Relaxed structures: MgPb3Se2Te2

One point defect at a time was put into MgPb3Se2Te2: Pb-on-Te antisite (next to 6 Pb); Pb vacancy (site 2 of 3); Te-on-Pb antisite (site 2 of 3). The perfect cell has 32 atoms. Its lattice was held, and the atoms relaxed.

MgPb3Se2Te2 (R3m), relaxed in r2SCAN:
{"group": "R3m", "cell": {"a": 4.37, "c": 43.436}, "sites": [["Mg", "3a", 0, 0, 0.9963], ["Pb", "3a", 0, 0, 0.2553], ["Pb", "3a", 0, 0, 0.4963], ["Pb", "3a", 0, 0, 0.7482], ["Se", "3a", 0, 0, 0.124], ["Se", "3a", 0, 0, 0.633], ["Te", "3a", 0, 0, 0.3695], ["Te", "3a", 0, 0, 0.8774]]}

MgPb3Se2Te2 (R3m), relaxed in r2SCAN+rVV10:
{"group": "R3m", "cell": {"a": 4.345, "c": 43.147}, "sites": [["Mg", "3a", 0, 0, 0.9965], ["Pb", "3a", 0, 0, 0.2555], ["Pb", "3a", 0, 0, 0.4965], ["Pb", "3a", 0, 0, 0.7485], ["Se", "3a", 0, 0, 0.1238], ["Se", "3a", 0, 0, 0.6327], ["Te", "3a", 0, 0, 0.3693], ["Te", "3a", 0, 0, 0.8772]]}

A neutral Pb-on-Te antisite (next to 6 Pb) in MgPb3Se2Te2 (R3m), 32-atom cell, spin-polarized, relaxed in r2SCAN:
{"group": "R3m", "cell": {"a": 8.739, "c": 43.436}, "sites": [["Mg", "3a", 0, 0, 0.0038], ["Mg", "9b", 0.1679, 0.3357, 0.3368], ["Pb", "3a", 0, 0, 0.1231], ["Pb", "3a", 0, 0, 0.2521], ["Pb", "3a", 0, 0, 0.5031], ["Pb", "3a", 0, 0, 0.7452], ["Pb", "9b", 0.0026, 0.5013, 0.7439], ["Pb", "9b", 0.1678, 0.3357, 0.5851], ["Pb", "9b", 0.1696, 0.3391, 0.8379], ["Se", "3a", 0, 0, 0.3661], ["Se", "3a", 0, 0, 0.8767], ["Se", "9b", 0.0001, 0.5001, 0.3666], ["Se", "9b", 0.1676, 0.3351, 0.2099], ["Te", "3a", 0, 0, 0.6304], ["Te", "9b", 0.0008, 0.5004, 0.1222], ["Te", "9b", 0.1668, 0.3336, 0.9639]]}

A neutral Pb-on-Te antisite (next to 6 Pb) in MgPb3Se2Te2 (R3m), 32-atom cell, spin-polarized, relaxed in PBEsol:
{"group": "R3m", "cell": {"a": 8.657, "c": 42.71}, "sites": [["Mg", "3a", 0, 0, 0.0034], ["Mg", "9b", 0.1679, 0.3359, 0.3365], ["Pb", "3a", 0, 0, 0.1231], ["Pb", "3a", 0, 0, 0.2516], ["Pb", "3a", 0, 0, 0.5031], ["Pb", "3a", 0, 0, 0.7445], ["Pb", "9b", 0.0021, 0.5011, 0.7436], ["Pb", "9b", 0.1682, 0.3363, 0.5847], ["Pb", "9b", 0.1694, 0.3389, 0.8377], ["Se", "3a", 0, 0, 0.3667], ["Se", "3a", 0, 0, 0.8766], ["Se", "9b", 0.0011, 0.5006, 0.367], ["Se", "9b", 0.1678, 0.3356, 0.2105], ["Te", "3a", 0, 0, 0.6303], ["Te", "9b", 0.0007, 0.5003, 0.1226], ["Te", "9b", 0.1669, 0.3338, 0.9644]]}

A neutral Pb-on-Te antisite (next to 6 Pb) in MgPb3Se2Te2 (R3m), 32-atom cell, spin-polarized, relaxed in r2SCAN+rVV10:
{"group": "R3m", "cell": {"a": 8.69, "c": 43.147}, "sites": [["Mg", "3a", 0, 0, 0.0035], ["Mg", "9b", 0.1676, 0.3353, 0.3366], ["Pb", "3a", 0, 0, 0.1232], ["Pb", "3a", 0, 0, 0.2518], ["Pb", "3a", 0, 0, 0.503], ["Pb", "3a", 0, 0, 0.7448], ["Pb", "9b", 0.003, 0.5015, 0.7439], ["Pb", "9b", 0.1677, 0.3355, 0.5849], ["Pb", "9b", 0.1694, 0.3388, 0.8376], ["Se", "3a", 0, 0, 0.3665], ["Se", "3a", 0, 0, 0.8766], ["Se", "9b", 0.0005, 0.5002, 0.3669], ["Se", "9b", 0.1676, 0.3352, 0.2101], ["Te", "3a", 0, 0, 0.6305], ["Te", "9b", 0.0005, 0.5003, 0.1225], ["Te", "9b", 0.1668, 0.3336, 0.9641]]}

A neutral Pb vacancy (site 2 of 3) in MgPb3Se2Te2 (R3m), 32-atom cell, relaxed in r2SCAN:
{"group": "R3m", "cell": {"a": 8.739, "c": 43.436}, "sites": [["Mg", "3a", 0, 0, 0.5042], ["Mg", "9b", 0.167, 0.334, 0.8374], ["Pb", "3a", 0, 0, 0.2492], ["Pb", "3a", 0, 0, 0.7497], ["Pb", "9b", 0.0038, 0.5019, 0.7509], ["Pb", "9b", 0.1682, 0.3363, 0.3377], ["Pb", "9b", 0.1683, 0.3365, 0.5787], ["Se", "3a", 0, 0, 0.3754], ["Se", "3a", 0, 0, 0.8665], ["Se", "9b", 0.0114, 0.5057, 0.3772], ["Se", "9b", 0.1671, 0.3341, 0.1991], ["Te", "3a", 0, 0, 0.1296], ["Te", "3a", 0, 0, 0.6219], ["Te", "9b", 0.0016, 0.5008, 0.1302], ["Te", "9b", 0.0055, 0.5028, 0.6224]]}

A neutral Pb vacancy (site 2 of 3) in MgPb3Se2Te2 (R3m), 32-atom cell, relaxed in PBEsol:
{"group": "R3m", "cell": {"a": 8.657, "c": 42.71}, "sites": [["Mg", "3a", 0, 0, 0.504], ["Mg", "9b", 0.1673, 0.3346, 0.8368], ["Pb", "3a", 0, 0, 0.2499], ["Pb", "3a", 0, 0, 0.7493], ["Pb", "9b", 0.0035, 0.5017, 0.7502], ["Pb", "9b", 0.1679, 0.3357, 0.3368], ["Pb", "9b", 0.1685, 0.3369, 0.578], ["Se", "3a", 0, 0, 0.3757], ["Se", "3a", 0, 0, 0.8669], ["Se", "9b", 0.0002, 0.5001, 0.8667], ["Se", "9b", 0.0074, 0.5037, 0.3769], ["Te", "3a", 0, 0, 0.13], ["Te", "3a", 0, 0, 0.6222], ["Te", "9b", 0.0016, 0.5008, 0.1306], ["Te", "9b", 0.0104, 0.5052, 0.6234]]}

A neutral Pb vacancy (site 2 of 3) in MgPb3Se2Te2 (R3m), 32-atom cell, relaxed in r2SCAN+rVV10:
{"group": "R3m", "cell": {"a": 8.69, "c": 43.147}, "sites": [["Mg", "3a", 0, 0, 0.004], ["Mg", "9b", 0.1672, 0.3344, 0.3371], ["Pb", "3a", 0, 0, 0.2492], ["Pb", "3a", 0, 0, 0.75], ["Pb", "9b", 0.004, 0.502, 0.2505], ["Pb", "9b", 0.1679, 0.3358, 0.8372], ["Pb", "9b", 0.1683, 0.3367, 0.0784], ["Se", "3a", 0, 0, 0.3667], ["Se", "3a", 0, 0, 0.8756], ["Se", "9b", 0.0071, 0.5035, 0.8768], ["Se", "9b", 0.167, 0.334, 0.6997], ["Te", "3a", 0, 0, 0.122], ["Te", "3a", 0, 0, 0.6299], ["Te", "9b", 0.001, 0.5005, 0.6303], ["Te", "9b", 0.009, 0.5045, 0.1232]]}

A neutral Te-on-Pb antisite (site 2 of 3) in MgPb3Se2Te2 (R3m), 32-atom cell, relaxed in r2SCAN:
32
Lattice="8.7391 0 0 4.3695 -7.5682 0 0 -5.0455 -14.4788" pbc="T T T"
Mg 8.869 -12.537 -14.45
Te 2.365 -6.201 -13.038
Te 4.362 -10.094 -12.9
Te 8.762 -10 -12.889
Te 6.644 -6.33 -12.889
Pb 6.572 -11.295 -10.936
Pb 10.953 -11.334 -10.894
Pb 4.427 -7.579 -10.936
Pb 8.861 -7.497 -10.918
Se 6.854 -8.655 -9.333
Se 4.359 -5.05 -9.095
Se 11.048 -8.88 -9.041
Se 8.756 -4.911 -9.041
Pb 8.76 -10.063 -7.453
Pb 6.588 -6.301 -7.453
Pb 2.183 -6.306 -7.438
Te 4.417 -10.062 -7.262
Te 4.311 -7.762 -5.469
Te 1.987 -3.736 -5.469
Te 8.692 -7.594 -5.33
Te 6.32 -3.918 -5.174
Pb 8.648 -5.049 -3.423
Pb 2.179 -1.263 -3.353
Pb 6.504 -1.336 -3.423
Pb 4.342 -5.06 -3.247
Se 6.346 -6.305 -1.514
Se 4.266 -2.702 -1.514
Se 8.678 -2.557 -1.482
Se 10.773 -6.392 -1.428
Mg 13.058 -7.602 -0.163
Mg 10.868 -3.809 -0.163
Mg 6.531 -3.796 -0.14

A neutral Te-on-Pb antisite (site 2 of 3) in MgPb3Se2Te2 (R3m), 32-atom cell, relaxed in PBEsol:
32
Lattice="8.6568 0 0 4.3284 -7.497 0 0 -4.998 -14.2365" pbc="T T T"
Te 2.32 -6.156 -12.771
Te 4.325 -9.997 -12.706
Te 8.688 -9.917 -12.683
Te 6.575 -6.258 -12.683
Pb 8.739 -7.448 -10.756
Pb 6.511 -11.184 -10.722
Pb 10.817 -11.246 -10.725
Pb 4.39 -7.51 -10.722
Se 6.739 -8.603 -9.133
Se 4.318 -5.003 -8.958
Se 10.967 -8.814 -8.87
Se 8.67 -4.835 -8.87
Pb 8.66 -9.986 -7.282
Pb 2.155 -6.251 -7.281
Pb 6.502 -6.248 -7.282
Te 4.324 -9.997 -7.218
Te 4.279 -7.653 -5.367
Te 2.003 -3.711 -5.367
Te 8.627 -7.513 -5.245
Te 6.306 -3.855 -5.126
Pb 8.585 -4.998 -3.331
Pb 2.138 -1.263 -3.32
Pb 6.455 -1.309 -3.331
Pb 4.301 -5.013 -3.245
Se 6.363 -6.262 -1.481
Se 4.25 -2.602 -1.481
Se 8.616 -2.521 -1.455
Se 10.695 -6.319 -1.435
Mg 8.684 -7.48 -0.13
Mg 12.967 -7.519 -0.137
Mg 6.467 -3.762 -0.142
Mg 10.792 -3.751 -0.137

A neutral Te-on-Pb antisite (site 2 of 3) in MgPb3Se2Te2 (R3m), 32-atom cell, relaxed in r2SCAN+rVV10:
32
Lattice="8.6903 0 0 4.3451 -7.526 0 0 -5.0173 -14.3824" pbc="T T T"
Te 2.342 -6.173 -12.923
Te 4.34 -10.036 -12.825
Te 8.717 -9.951 -12.809
Te 6.602 -6.289 -12.809
Pb 8.794 -7.464 -10.867
Pb 10.871 -11.283 -10.835
Pb 6.536 -11.225 -10.84
Pb 4.409 -7.54 -10.84
Se 6.806 -8.612 -9.254
Se 11 -8.842 -8.971
Se 4.335 -5.022 -9.042
Se 8.704 -4.865 -8.971
Pb 8.704 -10.018 -7.374
Pb 2.165 -6.274 -7.372
Pb 6.538 -6.266 -7.374
Te 4.359 -10.025 -7.264
Te 4.29 -7.7 -5.43
Te 1.994 -3.721 -5.43
Te 8.654 -7.545 -5.299
Te 6.296 -3.889 -5.146
Pb 8.614 -5.02 -3.381
Pb 2.153 -1.264 -3.351
Pb 6.476 -1.317 -3.381
Pb 4.31 -5.036 -3.253
Se 6.357 -6.276 -1.5
Se 4.26 -2.644 -1.5
Se 8.644 -2.534 -1.472
Se 10.719 -6.353 -1.426
Mg 13.007 -7.553 -0.142
Mg 8.751 -7.49 -0.073
Mg 6.494 -3.775 -0.139
Mg 10.823 -3.772 -0.142
